Crystal record: Na2CdSnTe4 (I-4)

This crystal was derived from K2CdSnS4 (I-4) by replacing K by Na, then replacing S by Te.

How was it computed?
Structure relaxed by r2SCAN in our DFT code. Also run on that structure: the hybrid HSE06 (our DFT code). Relaxed separately: PBEsol (our DFT code).

Computing times, on virtual CPUs of a shared AMD EPYC server
Method | k-points | One run
r2SCAN (our DFT code) | 6×6×6 | 1.9 min on 1 CPU
PBEsol (our DFT code) | 6×6×6 | 69 s on 1 CPU
r2SCAN+D3(BJ)-ATM (our DFT code) | 6×6×6 | 64 s on 1 CPU
TASK (VASP) | 6×6×6 | not given
HSE06 (our DFT code) | 3×3×3 | 41 s on 2 CPUs
DD-r2SCANH (our DFT code) | 3×3×3 | 68 s on 2 CPUs
One run is the wall time to compute the 8-atom cell from scratch, at fixed geometry with those k-points, plus any analysis of its bands, orbitals and charges, which differs between methods. One run of DD-r2SCANH (our DFT code) leaves out the run for its permittivity.

Spin-orbit coupling is left out of the properties listed below, though the crystal holds Te.

Where are the atoms?
The crystal is tetragonal (I-4). Its primitive cell in extended XYZ format, in Å:
8
Lattice="-3.6179 3.6179 5.863 3.6179 -3.6179 5.863 3.6179 3.6179 -5.863" pbc="T T T"
Te -1.549 1.882 4.421
Te 1.735 2.069 1.442
Te 5.167 1.735 -1.442
Te 1.882 1.549 7.305
Na 0 0 0
Na 3.618 0 2.932
Cd 0 0 5.863
Sn 0 3.618 2.932

Na has 4 Te at 3.06 to 3.17 Å; Cd has 4 Te at 2.83 Å; Sn has 4 Te at 2.76 Å.

What does the calculation predict?
Band gap (eV): r2SCAN gives 1.56, HSE06 gives 1.92, PBEsol gives 1.11
Formation energy (eV/atom): r2SCAN gives −0.649, PBEsol gives −0.460
Volume per atom (Å³): r2SCAN gives 38.37, PBEsol gives 37.33
Mean static permittivity: r2SCAN gives 8.6
Harmonic-mean electron mass (m_e): r2SCAN gives 0.288

In r2SCAN the gap is direct; the valence edge is mainly Te p. LDA in the program GPAW disagrees on the harmonic-mean electron mass, giving 0.190 m_e. The hybrid DD-r2SCANH in our DFT code disagrees on the band gap, giving 2.41 eV.

What is known of its stability?
At 0 K, r2SCAN finds no imaginary vibration at the zone centre, though PBEsol finds a vibration that is very soft or unstable.